Relaxed structures: PtCuAl6

One point defect at a time was put into PtCuAl6: Al vacancy (site 2 of 3); Cu vacancy. The perfect cell has 32 atoms. Its lattice was held, and the atoms relaxed.

PtCuAl6 (Pmmm), relaxed in PBEsol:
{"group": "Pmmm", "cell": {"a": 2.78, "b": 5.638, "c": 7.67}, "sites": [["Al", "1c", 0, 0, 0.5], ["Al", "1g", 0, 0.5, 0.5], ["Al", "4v", 0.5, 0.245, 0.2252], ["Cu", "1a", 0, 0, 0], ["Pt", "1e", 0, 0.5, 0]]}

A neutral Al vacancy (site 2 of 3) in PtCuAl6 (Pmmm), 32-atom cell, relaxed in r2SCAN:
31
Lattice="-5.553 5.6207 0 -5.553 -5.6207 0 5.553 0 7.6709" pbc="T T T"
Cu -5.561 0 0.029
Cu -2.769 0 0.029
Pt -5.548 2.809 0.035
Pt -2.781 2.809 0.035
Al -4.165 -1.487 1.723
Al -6.943 -1.373 1.735
Al -1.386 -1.373 1.735
Al -7.059 1.388 1.731
Al -4.165 1.362 1.748
Al -1.271 1.388 1.731
Al -4.165 4.333 1.745
Al -5.549 0.004 3.813
Al -2.781 0.004 3.813
Al 0.002 -0.004 3.833
Al -5.547 2.797 3.83
Al -2.783 2.797 3.83
Al -2.779 5.617 3.833
Al -2.761 -2.807 3.852
Al -0.015 2.814 3.852
Al -1.394 -4.253 5.937
Al -4.165 -1.376 5.941
Al -1.388 -1.383 5.933
Al 1.388 -1.359 5.929
Al -4.165 1.378 5.95
Al -1.382 1.368 5.937
Al -1.389 4.237 5.933
Al 1.388 1.38 5.958
Pt -0.008 -2.802 7.625
Pt -2.769 2.819 7.625
Cu -5.547 0.01 7.652
Cu -2.782 0.01 7.652

A neutral Al vacancy (site 2 of 3) in PtCuAl6 (Pmmm), 32-atom cell, relaxed in PBEsol:
31
Lattice="-5.56 5.6378 0 -5.56 -5.6378 0 5.56 0 7.6698" pbc="T T T"
Cu -5.567 -0.002 0.034
Cu -2.773 -0.002 0.034
Pt -5.555 2.814 0.043
Pt -2.784 2.814 0.043
Al -4.17 -1.505 1.713
Al -6.952 -1.374 1.721
Al -1.388 -1.374 1.721
Al -7.085 1.39 1.717
Al -4.17 1.36 1.738
Al -1.255 1.39 1.717
Al -4.17 4.37 1.723
Al -2.769 -2.82 3.849
Al -5.556 0.002 3.811
Al -2.784 0.002 3.811
Al 0.006 -0.001 3.829
Al 2.774 -0.001 3.829
Al -5.554 2.807 3.824
Al -2.786 2.807 3.824
Al -0.011 2.817 3.849
Al -1.399 -4.267 5.949
Al -1.392 -1.384 5.947
Al 1.39 -1.358 5.939
Al -1.381 1.371 5.949
Al -1.388 4.254 5.947
Al -4.17 -1.383 5.957
Al -4.17 1.379 5.96
Al 1.39 1.381 5.978
Pt -0.008 -2.81 7.618
Cu -5.55 0.014 7.647
Cu -2.79 0.014 7.647
Pt -2.772 2.828 7.618

A neutral Cu vacancy in PtCuAl6 (Pmmm), 32-atom cell, relaxed in r2SCAN:
{"group": "Fmmm", "cell": {"a": 11.106, "b": 11.241, "c": 15.342}, "sites": [["Al", "8c", 0, 0.25, 0.25], ["Al", "8d", 0.25, 0, 0.25], ["Al", "8f", 0.25, 0.25, 0.25], ["Al", "8i", 0, 0, 0.2441], ["Al", "32p", 0.1246, 0.123, 0.3847], ["Al", "32p", 0.1246, 0.1216, 0.1102], ["Cu", "4b", 0, 0, 0.5], ["Cu", "8g", 0.2429, 0, 0.5], ["Pt", "8e", 0.25, 0.25, 0], ["Pt", "8h", 0, 0.2492, 0.5]]}

A neutral Cu vacancy in PtCuAl6 (Pmmm), 32-atom cell, relaxed in PBEsol:
{"group": "Fmmm", "cell": {"a": 11.12, "b": 11.276, "c": 15.34}, "sites": [["Al", "8c", 0, 0.25, 0.25], ["Al", "8d", 0.25, 0, 0.25], ["Al", "8f", 0.25, 0.25, 0.25], ["Al", "8i", 0, 0, 0.2438], ["Al", "32p", 0.124, 0.1207, 0.1085], ["Al", "32p", 0.1249, 0.123, 0.3853], ["Cu", "4b", 0, 0, 0.5], ["Cu", "8g", 0.2425, 0, 0.5], ["Pt", "8e", 0.25, 0.25, 0], ["Pt", "8h", 0, 0.2478, 0.5]]}
